Relaxed structures: Ca3Mg8La

In Ca3Mg8La, one Mg atom in 32 (site 1 of 4) was replaced by Mn or Cu. All runs used one cell of 48 atoms, in which the atoms and the lattice relaxed.

Ca3Mg8La (R3m), relaxed in PBEsol:
{"group": "R3m", "cell": {"a": 6.157, "c": 30.217}, "sites": [["Ca", "3a", 0, 0, 0.4997], ["Ca", "3a", 0, 0, 0.8745], ["Ca", "3a", 0, 0, 0], ["La", "3a", 0, 0, 0.3755], ["Mg", "3a", 0, 0, 0.1875], ["Mg", "3a", 0, 0, 0.6876], ["Mg", "9b", 0.0006, 0.5003, 0.4371], ["Mg", "9b", 0.0008, 0.5004, 0.9375]]}

Ca3Mg8La (R3m), relaxed in HSE06:
{"group": "R3m", "cell": {"a": 6.235, "c": 30.628}, "sites": [["Ca", "3a", 0, 0, 0.0001], ["Ca", "3a", 0, 0, 0.1255], ["Ca", "3a", 0, 0, 0.5003], ["La", "3a", 0, 0, 0.6244], ["Mg", "3a", 0, 0, 0.3124], ["Mg", "3a", 0, 0, 0.8123], ["Mg", "9b", 0.1671, 0.3342, 0.8963], ["Mg", "9b", 0.1672, 0.3344, 0.3958]]}

Ca3Mg8La (R3m), relaxed in HISS:
{"group": "R3m", "cell": {"a": 6.256, "c": 30.728}, "sites": [["Ca", "3a", 0, 0, 0.4996], ["Ca", "3a", 0, 0, 0.8745], ["Ca", "3a", 0, 0, 0.9999], ["La", "3a", 0, 0, 0.3755], ["Mg", "3a", 0, 0, 0.1877], ["Mg", "3a", 0, 0, 0.6876], ["Mg", "9b", 0.0009, 0.5004, 0.4371], ["Mg", "9b", 0.0013, 0.5006, 0.9376]]}

Mn substituting for Mg (site 1 of 4) in Ca3Mg8La (R3m), 1 in 32, spin-polarized, relaxed in PBEsol:
{"group": "R3m", "cell": {"a": 12.282, "c": 30.094}, "sites": [["Ca", "3a", 0, 0, 0.1263], ["Ca", "3a", 0, 0, 0.4998], ["Ca", "3a", 0, 0, 0], ["Ca", "9b", 0.0003, 0.5002, 0.5004], ["Ca", "9b", 0.0026, 0.5013, 0.9998], ["Ca", "9b", 0.1667, 0.3333, 0.4586], ["La", "3a", 0, 0, 0.6244], ["La", "9b", 0.1701, 0.3403, 0.9583], ["Mg", "3a", 0, 0, 0.8128], ["Mg", "9b", 0, 0.5, 0.3124], ["Mg", "9b", 0.0823, 0.1647, 0.2322], ["Mg", "9b", 0.0832, 0.1663, 0.7291], ["Mg", "9b", 0.1646, 0.0823, 0.3928], ["Mg", "9b", 0.1668, 0.3335, 0.1458], ["Mg", "9b", 0.1669, 0.0835, 0.8965], ["Mg", "18c", 0.0002, 0.2502, 0.5627], ["Mg", "18c", 0.0006, 0.2505, 0.0627], ["Mn", "3a", 0, 0, 0.312]]}

Mn substituting for Mg (site 1 of 4) in Ca3Mg8La (R3m), 1 in 32, spin-polarized, relaxed in HSE06:
{"group": "R3m", "cell": {"a": 12.456, "c": 30.57}, "sites": [["Ca", "3a", 0, 0, 0.3741], ["Ca", "3a", 0, 0, 0.5], ["Ca", "3a", 0, 0, 0], ["Ca", "9b", 0.0002, 0.5001, 0.3745], ["Ca", "9b", 0.1668, 0.3335, 0.3329], ["Ca", "9b", 0.1673, 0.3347, 0.8334], ["La", "3a", 0, 0, 0.8756], ["La", "9b", 0.0031, 0.5016, 0.8754], ["Mg", "3a", 0, 0, 0.6876], ["Mg", "9b", 0, 0.5, 0.6877], ["Mg", "9b", 0.0831, 0.1661, 0.1056], ["Mg", "9b", 0.0836, 0.1671, 0.6036], ["Mg", "9b", 0.1655, 0.0828, 0.2692], ["Mg", "9b", 0.1661, 0.0831, 0.7709], ["Mg", "9b", 0.1667, 0.3334, 0.5209], ["Mg", "18c", 0.0836, 0.4163, 0.1041], ["Mg", "18c", 0.0836, 0.4165, 0.6039], ["Mn", "3a", 0, 0, 0.1878]]}

Mn substituting for Mg (site 1 of 4) in Ca3Mg8La (R3m), 1 in 32, spin-polarized, relaxed in HISS:
{"group": "R3m", "cell": {"a": 12.499, "c": 30.681}, "sites": [["Ca", "3a", 0, 0, 0], ["Ca", "3a", 0, 0, 0.1258], ["Ca", "3a", 0, 0, 0.5001], ["Ca", "9b", 0.0001, 0.5001, 0.5004], ["Ca", "9b", 0.0011, 0.5006, 0], ["Ca", "9b", 0.1668, 0.3335, 0.4588], ["La", "3a", 0, 0, 0.6244], ["La", "9b", 0.1679, 0.3357, 0.9579], ["Mg", "3a", 0, 0, 0.8124], ["Mg", "9b", 0, 0.5, 0.8123], ["Mg", "9b", 0.0001, 0.5, 0.3124], ["Mg", "9b", 0.0828, 0.1657, 0.2306], ["Mg", "9b", 0.083, 0.166, 0.7291], ["Mg", "9b", 0.1664, 0.0832, 0.3947], ["Mg", "9b", 0.1671, 0.0835, 0.8964], ["Mg", "18c", 0.0004, 0.2502, 0.5629], ["Mg", "18c", 0.0007, 0.2504, 0.0625], ["Mn", "3a", 0, 0, 0.3122]]}

Cu substituting for Mg (site 1 of 4) in Ca3Mg8La (R3m), 1 in 32, relaxed in PBEsol:
{"group": "R3m", "cell": {"a": 12.272, "c": 29.991}, "sites": [["Ca", "3a", 0, 0, 0.5001], ["Ca", "3a", 0, 0, 0.6268], ["Ca", "3a", 0, 0, 0.9995], ["Ca", "9b", 0.0007, 0.5003, 0.6251], ["Ca", "9b", 0.0012, 0.5006, 0.4998], ["Ca", "9b", 0.1667, 0.3334, 0.334], ["Cu", "3a", 0, 0, 0.8121], ["La", "3a", 0, 0, 0.1244], ["La", "9b", 0.1702, 0.3404, 0.4584], ["Mg", "3a", 0, 0, 0.3126], ["Mg", "9b", 0.0814, 0.1629, 0.7335], ["Mg", "9b", 0.0832, 0.1665, 0.2292], ["Mg", "9b", 0.1628, 0.0814, 0.8911], ["Mg", "9b", 0.1668, 0.3335, 0.1457], ["Mg", "9b", 0.1668, 0.3336, 0.6457], ["Mg", "9b", 0.167, 0.0835, 0.3965], ["Mg", "18c", 0.0011, 0.251, 0.5625], ["Mg", "18c", 0.0828, 0.416, 0.7295]]}

Cu substituting for Mg (site 1 of 4) in Ca3Mg8La (R3m), 1 in 32, relaxed in HSE06:
{"group": "R3m", "cell": {"a": 12.436, "c": 30.432}, "sites": [["Ca", "3a", 0, 0, 0.0001], ["Ca", "3a", 0, 0, 0.1263], ["Ca", "3a", 0, 0, 0.5], ["Ca", "9b", 0, 0.5, 0.5006], ["Ca", "9b", 0.0001, 0.5, 0], ["Ca", "9b", 0.0004, 0.5002, 0.1252], ["Cu", "3a", 0, 0, 0.3124], ["La", "3a", 0, 0, 0.6246], ["La", "9b", 0.1698, 0.3396, 0.9582], ["Mg", "3a", 0, 0, 0.8124], ["Mg", "9b", 0.0815, 0.1631, 0.2329], ["Mg", "9b", 0.0832, 0.1664, 0.7292], ["Mg", "9b", 0.1632, 0.0816, 0.3918], ["Mg", "9b", 0.1667, 0.3335, 0.6457], ["Mg", "9b", 0.1668, 0.3336, 0.1455], ["Mg", "9b", 0.1671, 0.0836, 0.8966], ["Mg", "18c", 0.0001, 0.2505, 0.5629], ["Mg", "18c", 0.0013, 0.251, 0.0624]]}

Cu substituting for Mg (site 1 of 4) in Ca3Mg8La (R3m), 1 in 32, relaxed in HISS:
{"group": "R3m", "cell": {"a": 12.479, "c": 30.533}, "sites": [["Ca", "3a", 0, 0, 0.0001], ["Ca", "3a", 0, 0, 0.5001], ["Ca", "3a", 0, 0, 0.6261], ["Ca", "9b", 0.0005, 0.5002, 0.6252], ["Ca", "9b", 0.1667, 0.3333, 0.8334], ["Ca", "9b", 0.1667, 0.3334, 0.334], ["Cu", "3a", 0, 0, 0.8124], ["La", "3a", 0, 0, 0.1246], ["La", "9b", 0.1697, 0.3393, 0.4583], ["Mg", "3a", 0, 0, 0.3124], ["Mg", "9b", 0.0815, 0.1631, 0.7328], ["Mg", "9b", 0.0832, 0.1663, 0.2291], ["Mg", "9b", 0.1632, 0.0816, 0.8919], ["Mg", "9b", 0.1668, 0.3335, 0.1457], ["Mg", "9b", 0.1668, 0.3335, 0.6455], ["Mg", "9b", 0.1672, 0.0836, 0.3966], ["Mg", "18c", 0, 0.2505, 0.063], ["Mg", "18c", 0.0014, 0.251, 0.5624]]}
